Crystal record: WRuIr (P3m1)

WRuIr was derived from MoRuIr (P3m1; itself made from Ru by substitution) by replacing Mo by W.

How was it computed?
The geometry is from PBEsol (420 eV cutoff) under symmetry constraints. Values from the machine-learned potential PET-MAD-S 1.6 follow a separate relaxation.

Computing times, on virtual CPUs of a shared Intel Xeon (Granite Rapids) server
Method | k-points | One run
PBEsol | 15×15×5 | 30 s on 1 CPU
r2SCAN | 15×15×5 | 32 s on 1 CPU
PET-MAD-S 1.6 | n/a | under 1 s on 1 CPU
One run is the wall time to compute the 3-atom cell from scratch, at fixed geometry with those k-points, plus any analysis of its bands, orbitals and charges, which differs between methods.

The plasma energy is the unscreened one, from the bands' slopes on the Fermi surface, which was sampled on a fine grid of its own, and not on the k-mesh. It is not the plasmon's energy, which is shifted by transitions between bands. Among metals that have been measured, Drude fits to optical data mostly come within 10% of such values for simple and noble metals. They are up to about 40% lower for transition metals and their compounds, and lower still for strongly correlated ones. The mean over directions is a root mean square, and can be far from the value in any one direction: here the values in the basal plane and along c differ by a factor of up to 1.5. Spin-orbit coupling can matter with Ir and W: in tests on metals with 5d elements, it lowered the plasma energy by 5% typically and 17% at most. The resistivity is only the part that phonons cause in a perfect, ordered crystal, by the Boltzmann equation with harmonic phonons and no thermal expansion. In tests, half of 39 compounds measured 1.2 to 2 times PBEsol's, in part from their defects. A third measured more, carbides often several times as much, and a few somewhat less. Spin-orbit coupling is left out, and can matter with Ir or W: in tests with Ta, W, Re, Ir and Pt, leaving it out put the resistivity 4 to 36% low. The mean over directions is the inverse of the mean conductivity, and is near a polycrystal's value.

Where are the atoms?
The crystal is trigonal (P3m1). Its primitive cell in POSCAR format:
WRuIr
1.0
2.7287 0 0
-1.3643 2.3631 0
0 0 6.69
W Ru Ir
1 1 1
Direct
0.3333 0.6667 0.3353
0.6667 0.3333 0.6634
0 0 0.0013

What does the calculation predict?
Property | PBEsol | PET-MAD-S 1.6
Formation energy (eV/atom) | 0.014 | 0.062
Volume per atom (Å³) | 14.38 | 14.65
Resistivity from phonons at 300 K (mean over directions), in μΩ cm | 17.8 | n/a
Drude plasma energy (mean over directions), in eV | 7.13 | n/a

It has no band gap in PBEsol, and the states at the Fermi level are mainly Ru d, Ir d and W d.

What is known of its stability?
At 0 K, PBEsol finds no imaginary vibration in a supercell of 96 atoms.